Computed properties of Co2Cu3 (R-3m)

The starting structure is that of Cu (Fm-3m), with 2/5 of the Cu replaced by Co in one ordered arrangement.

Method
Structure relaxed by PBEsol in the program VASP. Also run on that structure: revTPSS (VASP). Relaxed separately: the machine-learned potential SevenNet-l3i5.

Computing times, on virtual CPUs of a shared server
Method | k-points | One run
PBEsol (VASP) | 16×16×16 | 3.2 min on 8 CPUs
revTPSS (VASP) | 16×16×16 | 66 min on 12 CPUs
SevenNet-l3i5 | n/a | under 1 s on 1 CPU
One run is the wall time to compute the 5-atom cell from scratch, at fixed geometry with those k-points, plus any analysis of its bands, orbitals and charges, which differs between methods.

The density of states is a broadened average over interpolated bands, and can be 20% or more from the value at the Fermi level itself. The spins were started parallel, and another order may lie lower.

Structure
The crystal is trigonal, R-3m (No. 166, hexagonal axes), with a = 2.485 Å, c = 30.712 Å. Its sites are Co 6c (0, 0, 0.3024); Cu 6c (0, 0, 0.0988), 3b (0, 0, 1/2).

Stability
At 0 K, SevenNet-l3i5 finds no imaginary vibration in a supercell of 80 atoms. In PBEsol it is unstable against its elements.

Properties
Property | Method and value
Formation energy (eV/atom) | PBEsol gives 0.048, SevenNet-l3i5 gives 0.020
Spin moment per atom (μB) | PBEsol gives 0.62, revTPSS gives 0.65
Volume per atom (Å³) | PBEsol gives 10.95, SevenNet-l3i5 gives 11.51
Bulk modulus (GPa) | SevenNet-l3i5 gives 184
Density of states at E_F (states/eV per atom) | PBEsol gives 0.55, revTPSS gives 0.48

It has no band gap in PBEsol.